Relaxed structures: Ge2TeSe4S2

A uniaxial stress strained Ge2TeSe4S2 along [010]. Positive strain is tensile. Indices refer to the conventional cell of the ordered crystal (C2). On the hexagonal axes of the simpler crystal in which Se and S aren't told apart, [010] is of the type <10-10>. The atoms and the rest of the lattice relaxed, so that the only stress is the imposed one.

Ge2TeSe4S2 (C2), relaxed in LDA (VASP):
{"group": "C2", "cell": {"a": 6.241, "b": 10.917, "c": 5.916, "beta": 91.73}, "sites": [["Ge", "2a", 0, 0.3329, 0], ["Ge", "2a", 0, 0.6711, 0], ["S", "4c", 0.1839, 0.8211, 0.2368], ["Se", "4c", 0.1466, 0.4995, 0.2658], ["Se", "4c", 0.1847, 0.179, 0.2662], ["Te", "2a", 0, 0.9969, 0]]}

Ge2TeSe4S2 (C2), -1% uniaxial strain along [010], relaxed in r2SCAN+rVV10 (our DFT code):
{"group": "C2", "cell": {"a": 6.333, "b": 10.9, "c": 6.232, "beta": 91.57}, "sites": [["Ge", "2a", 0, 0.3326, 0], ["Ge", "2a", 0, 0.6711, 0], ["S", "4c", 0.1845, 0.82, 0.2238], ["Se", "4c", 0.1452, 0.4999, 0.2494], ["Se", "4c", 0.1852, 0.1797, 0.2509], ["Te", "2a", 0, 0.9971, 0]]}

Ge2TeSe4S2 (C2), -1% uniaxial strain along [010], relaxed in rVV10 (our DFT code):
{"group": "C2", "cell": {"a": 6.482, "b": 11.158, "c": 6.102, "beta": 91.34}, "sites": [["Ge", "2a", 0, 0.3327, 0], ["Ge", "2a", 0, 0.6723, 0], ["S", "4c", 0.1811, 0.8211, 0.2343], ["Se", "4c", 0.1465, 0.4993, 0.2628], ["Se", "4c", 0.1828, 0.1786, 0.2639], ["Te", "2a", 0, 0.9969, 0]]}

Ge2TeSe4S2 (C2), -1% uniaxial strain along [010], relaxed in LDA (VASP):
{"group": "C2", "cell": {"a": 6.271, "b": 10.808, "c": 5.926, "beta": 91.06}, "sites": [["Ge", "2a", 0, 0.3325, 0], ["Ge", "2a", 0, 0.671, 0], ["S", "4c", 0.1816, 0.8211, 0.2369], ["Se", "4c", 0.1448, 0.4995, 0.2652], ["Se", "4c", 0.1828, 0.179, 0.2668], ["Te", "2a", 0, 0.997, 0]]}

Ge2TeSe4S2 (C2), -2% uniaxial strain along [010], relaxed in r2SCAN+rVV10 (our DFT code):
{"group": "C2", "cell": {"a": 6.36, "b": 10.79, "c": 6.241, "beta": 91.11}, "sites": [["Ge", "2a", 0, 0.3323, 0], ["Ge", "2a", 0, 0.6711, 0], ["S", "4c", 0.183, 0.8201, 0.2241], ["Se", "4c", 0.144, 0.5, 0.2489], ["Se", "4c", 0.1839, 0.1796, 0.2516], ["Te", "2a", 0, 0.9972, 0]]}

Ge2TeSe4S2 (C2), -2% uniaxial strain along [010], relaxed in rVV10 (our DFT code):
{"group": "C2", "cell": {"a": 6.512, "b": 11.046, "c": 6.111, "beta": 90.75}, "sites": [["Ge", "2a", 0, 0.3324, 0], ["Ge", "2a", 0, 0.6721, 0], ["S", "4c", 0.1789, 0.8213, 0.2345], ["Se", "4c", 0.1449, 0.4995, 0.2622], ["Se", "4c", 0.181, 0.1785, 0.2647], ["Te", "2a", 0, 0.997, 0]]}

Ge2TeSe4S2 (C2), -2% uniaxial strain along [010], relaxed in LDA (VASP):
{"group": "C2", "cell": {"a": 6.301, "b": 10.699, "c": 5.934, "beta": 90.54}, "sites": [["Ge", "2a", 0, 0.3322, 0], ["Ge", "2a", 0, 0.671, 0], ["S", "4c", 0.1799, 0.8213, 0.2373], ["Se", "4c", 0.1437, 0.4996, 0.2648], ["Se", "4c", 0.1814, 0.1789, 0.2677], ["Te", "2a", 0, 0.9972, 0]]}

Ge2TeSe4S2 (C2), -3% uniaxial strain along [010], relaxed in r2SCAN+rVV10 (our DFT code):
{"group": "C2", "cell": {"a": 6.385, "b": 10.68, "c": 6.247, "beta": 90.7}, "sites": [["Ge", "2a", 0, 0.3321, 0], ["Ge", "2a", 0, 0.6711, 0], ["S", "4c", 0.1817, 0.8203, 0.2245], ["Se", "4c", 0.1431, 0.5001, 0.2485], ["Se", "4c", 0.1828, 0.1793, 0.2524], ["Te", "2a", 0, 0.9973, 0]]}

Ge2TeSe4S2 (C2), -3% uniaxial strain along [010], relaxed in rVV10 (our DFT code):
{"group": "C2", "cell": {"a": 6.54, "b": 10.933, "c": 6.12, "beta": 90.32}, "sites": [["Ge", "2a", 0, 0.3321, 0], ["Ge", "2a", 0, 0.672, 0], ["S", "4c", 0.1772, 0.8214, 0.2348], ["Se", "4c", 0.1438, 0.4996, 0.2617], ["Se", "4c", 0.1798, 0.1784, 0.2655], ["Te", "2a", 0, 0.9971, 0]]}

Ge2TeSe4S2 (C2), -3% uniaxial strain along [010], relaxed in LDA (VASP):
{"group": "C2", "cell": {"a": 6.328, "b": 10.59, "c": 5.942, "beta": 90.1}, "sites": [["Ge", "2a", 0, 0.332, 0], ["Ge", "2a", 0, 0.6709, 0], ["S", "4c", 0.1784, 0.8215, 0.2377], ["Se", "4c", 0.1427, 0.4996, 0.2645], ["Se", "4c", 0.1803, 0.1788, 0.2684], ["Te", "2a", 0, 0.9974, 0]]}

Ge2TeSe4S2 (C2), -3% uniaxial strain along [010], other dimensions held, relaxed in r2SCAN+rVV10 (our DFT code):
{"group": "C2", "cell": {"a": 6.306, "b": 10.68, "c": 6.221, "beta": 92.07}, "sites": [["Ge", "2a", 0, 0.3323, 0], ["Ge", "2a", 0, 0.6708, 0], ["S", "4c", 0.1866, 0.8204, 0.2261], ["Se", "4c", 0.1488, 0.4999, 0.2514], ["Se", "4c", 0.188, 0.1794, 0.2542], ["Te", "2a", 0, 0.9974, 0]]}

Ge2TeSe4S2 (C2), -3% uniaxial strain along [010], other dimensions held, relaxed in rVV10 (our DFT code):
{"group": "C2", "cell": {"a": 6.451, "b": 10.933, "c": 6.086, "beta": 91.96}, "sites": [["Ge", "2a", 0, 0.3324, 0], ["Ge", "2a", 0, 0.6717, 0], ["S", "4c", 0.1832, 0.8216, 0.2368], ["Se", "4c", 0.1503, 0.4993, 0.2651], ["Se", "4c", 0.1859, 0.1784, 0.2675], ["Te", "2a", 0, 0.9972, 0]]}

Ge2TeSe4S2 (C2), -3% uniaxial strain along [010], other dimensions held, relaxed in LDA (VASP):
{"group": "C2", "cell": {"a": 6.24, "b": 10.59, "c": 5.917, "beta": 91.76}, "sites": [["Ge", "2a", 0, 0.3323, 0], ["Ge", "2a", 0, 0.6707, 0], ["S", "4c", 0.1842, 0.8217, 0.2397], ["Se", "4c", 0.1492, 0.4994, 0.2679], ["Se", "4c", 0.1864, 0.1787, 0.2706], ["Te", "2a", 0, 0.9974, 0]]}
